Ni3PbTeO8 (Fdd2)

The starting structure is that of Cu3PbTeO8 (Fdd2), with Cu replaced by Ni.

Method
VASP relaxed the atoms and the lattice in PBE+U, with PBE PAW potentials (O, Ni_pv, Te, Pb_d), a 520 eV cutoff, Gaussian smearing of 0.05 eV, U = 6.2 eV on Ni d and 5×5×5 k-points along the computed cell's own vectors. r2SCAN was run once at that geometry, with no U, from the same starting spins. The spins are collinear and spin–orbit coupling is left out, so no moment has an orbital part. An atom's moment is the part within a sphere round it, so the atoms' moments needn't add up to the cell's. In a test, such moments on V to Ni lay typically 0.2 to 0.4 μB from measured ordered moments. In a test, a search of spin orders like the one below ended with antiparallel spins for three in four known antiferromagnets, and with parallel ones for seven in eight ferromagnets.

Computing times, on virtual CPUs of a shared Intel Xeon server
Method | k-points | Work | Runs | Total CPU time
PBE+U (VASP) | 5×5×5 | 1 cell of 26 atoms, relaxed | 16 | 42 h
r2SCAN (VASP) | 5×5×5 | 1 cell of 26 atoms, fixed geometry | 1 | 8.9 h
A total includes any relaxation, mostly from another method's geometry, and further runs for band edges, spin states, other properties or references, whose cells and meshes can differ.

The atoms moved far, or the cell changed much in shape, as it relaxed. So its bonds may not be those of the starting structure. The PBE+U formation energy is against the pure elements, each relaxed by the same method but with no U on Ni. It includes the fitted corrections of Wang et al. (2021) that the Materials Project uses: −0.687 eV for each O and −2.541 eV for each Ni. In a test on known compounds, such values lay typically 0.05 eV per atom from measured enthalpies, and over 0.18 in one case of ten. It doesn't show whether the crystal is stable against other compounds.

Results
Net spin moment of the 26-atom cell: PBE+U gives 0.00 μB, r2SCAN gives 0.00 μB
Formation energy: PBE+U gives −1.165 eV/atom
Volume: PBE+U gives 13.56 Å³ per atom

In PBE+U the state given has antiparallel spins that cancel, and a gap at the computed k-points. Its spins started with sizes of 1 μB on Ni. The crystal was first relaxed from a start with parallel spins, and two other patterns of signs were then tried at that geometry. The lower lay 1 meV per atom of Ni below the first state, so it was relaxed in its turn and is the one given. The first had parallel spins, with a net moment of 8.00 μB for this cell. So small a difference leaves the true order open. The relaxation kept the symmetry of the atoms and their starting spins. Any distortions of under 0.02 Å were then averaged out. r2SCAN reached another spin state than PBE+U did.

Structure
The crystal is orthorhombic (Fdd2). Its 26-atom cell in fractional coordinates:
a, b, c = 5.655, 5.655, 13.782 Å; α, β, γ = 94.94°, 85.06°, 54.53°
O 0.8636 0.8715 0.8148
O 0.3216 0.9433 0.8148
O 0.3067 0.9284 0.3148
O 0.3785 0.3864 0.3148
O 0.1682 0.5805 0.1238
O 0.708 0.5433 0.1238
O 0.7067 0.542 0.6238
O 0.6695 0.0818 0.6238
O 0.7715 0.9489 0.0036
O 0.2249 0.0547 0.0036
O 0.1953 0.0251 0.5036
O 0.3011 0.4785 0.5036
O 0.2983 0.4386 0.9247
O 0.777 0.4861 0.9247
O 0.7639 0.473 0.4247
O 0.8114 0.9517 0.4247
Ni 0.5475 0.9525 0.905
Ni 0.2975 0.7025 0.405
Ni 0.047 0.953 0.906
Ni 0.297 0.203 0.406
Ni 0.4859 0.5141 0.0282
Ni 0.7359 0.7641 0.5282
Te 0.9867 0.5133 0.0266
Te 0.7367 0.2633 0.5266
Pb 0.8825 0.1175 0.2349
Pb 0.1325 0.3675 0.7349

Spin moments in μB, in the same order of atoms:
PBE+U: 0.06 0.06 −0.06 −0.06 0.03 0.03 −0.03 −0.03 0.01 0.01 −0.01 −0.01 0.05 0.05 −0.05 −0.05 1.16 −1.16 −1.36 1.36 1.76 −1.76 0.00 0.00 −0.01 0.01
r2SCAN: 0.02 0.02 −0.02 −0.02 0.00 0.00 0.00 0.00 0.00 0.00 0.00 0.00 0.02 0.02 −0.02 −0.02 0.89 −0.89 −0.94 0.94 −0.03 0.03 0.00 0.00 0.00 0.00